Mg3Cd5Te8 (Pm)

This crystal was built from Mg3Cd5Te8 (Amm2; itself made from CdTe by substitution) by rearranging the Mg and Cd atoms into a pattern of space group Pm.

VASP relaxed the cell in PBE, with PBE PAW potentials (Mg, Cd, Te), a 450 eV cutoff, Gaussian smearing of 0.02 eV. That geometry also served for the hybrid HSE06@PBE (GPAW). A copy was also relaxed with the machine-learned potential PET-MAD-S 1.6+D3(BJ).

Computing times, on virtual CPUs of a shared server
Method | k-points | One run
PBE (VASP) | 6×3×3 | not given
HSE06@PBE (GPAW) | 3×2×2 | 6.8 min on 6 CPUs
PET-MAD-S 1.6+D3(BJ) | n/a | 1.1 s on 1 CPU
One run is the wall time to compute the 16-atom cell from scratch, at fixed geometry with those k-points, plus any analysis of its bands, orbitals and charges, which differs between methods.

Spin-orbit coupling is left out of the properties listed below, though the crystal holds Te.

Monoclinic, Pm (No. 6), with a = 9.299 Å, b = 4.657 Å, c = 13.929 Å, β = 109.4°
Mg 1b (0.372, 1/2, 0.7476), 1b (0.626, 1/2, 0.2518), 1a (0.998, 0, 0.4997)
Cd 1b (0.876, 1/2, 0.7481), 1a (0.746, 0, 0.9980), 1b (0.123, 1/2, 0.2487), 1a (0.500, 0, 0.4985), 1a (0.253, 0, 0.0001)
Te 1a (0.939, 0, 0.8748), 1b (0.318, 1/2, 0.1270), 1a (0.690, 0, 0.3732), 1b (0.064, 1/2, 0.6210), 1a (0.434, 0, 0.8686), 1b (0.808, 1/2, 0.1250), 1a (0.184, 0, 0.3757), 1b (0.561, 1/2, 0.6254)

Method | Band gap (eV) | Formation energy (eV/atom) | Volume per atom (Å³) | Bulk modulus (GPa)
PBE | 1.13 | −0.613 | 35.56 | n/a
HSE06@PBE | 1.83 | n/a | n/a | n/a
PET-MAD-S 1.6+D3(BJ) | n/a | −0.743 | 33.94 | 39

In PBE the gap is direct; the valence edge is mainly Te p; the conduction edge is mainly Cd s and Te s. Local-orbital optB88-vdW in the program CP2K has no result, as it failed a test of convergence.

At 0 K, PET-MAD-S 1.6+D3(BJ) finds no imaginary vibration in a supercell of 32 atoms.